Relaxed structures: HfMo2N3

The Mo and Hf atoms of HfMo2N3 were arranged in different patterns on the sites that they share. All patterns used one cell of 12 atoms with 6 of these sites, and the atoms and the lattice relaxed.

HfMo2N3 (P-6m2), unstable to distortion according to a learned potential, relaxed in PBE (SIESTA):
{"group": "P-6m2", "cell": {"a": 2.946, "c": 17.228}, "sites": [["Hf", "2g", 0, 0, 0.4134], ["Mo", "2g", 0, 0, 0.0814], ["Mo", "2g", 0, 0, 0.2444], ["N", "1c", "1/3", "2/3", 0], ["N", "1f", "2/3", "1/3", 0.5], ["N", "2h", "1/3", "2/3", 0.3263], ["N", "2i", "2/3", "1/3", 0.1624]]}

HfMo2N3 (P63/mmc), unstable to distortion according to a learned potential, relaxed in PBEsol (Quantum ESPRESSO):
{"group": "P6_3/mmc", "cell": {"a": 2.889, "c": 17.167}, "sites": [["Hf", "2a", 0, 0, 0], ["Mo", "4e", 0, 0, 0.1688], ["N", "2c", "1/3", "2/3", 0.25], ["N", "4f", "1/3", "2/3", 0.5878]]}

HfMo2N3 (P63/mmc), unstable to distortion according to a learned potential, relaxed in PBE (SIESTA):
{"group": "P6_3/mmc", "cell": {"a": 2.931, "c": 17.335}, "sites": [["Hf", "2a", 0, 0, 0], ["Mo", "4e", 0, 0, 0.1688], ["N", "2c", "1/3", "2/3", 0.25], ["N", "4f", "1/3", "2/3", 0.5874]]}

HfMo2N3 (P-3m1), unstable to distortion according to a learned potential, relaxed in PBEsol (Quantum ESPRESSO):
{"group": "P-3m1", "cell": {"a": 2.89, "c": 17.164}, "sites": [["Hf", "2c", 0, 0, 0.1687], ["Mo", "1a", 0, 0, 0], ["Mo", "1b", 0, 0, 0.5], ["Mo", "2c", 0, 0, 0.3376], ["N", "2d", "1/3", "2/3", 0.2568], ["N", "2d", "1/3", "2/3", 0.5806], ["N", "2d", "1/3", "2/3", 0.9186]]}

HfMo2N3 (P-3m1), unstable to distortion according to a learned potential, relaxed in PBE (SIESTA):
{"group": "P-3m1", "cell": {"a": 2.933, "c": 17.327}, "sites": [["Hf", "2c", 0, 0, 0.1687], ["Mo", "1a", 0, 0, 0], ["Mo", "1b", 0, 0, 0.5], ["Mo", "2c", 0, 0, 0.3376], ["N", "2d", "1/3", "2/3", 0.2562], ["N", "2d", "1/3", "2/3", 0.5805], ["N", "2d", "1/3", "2/3", 0.9181]]}
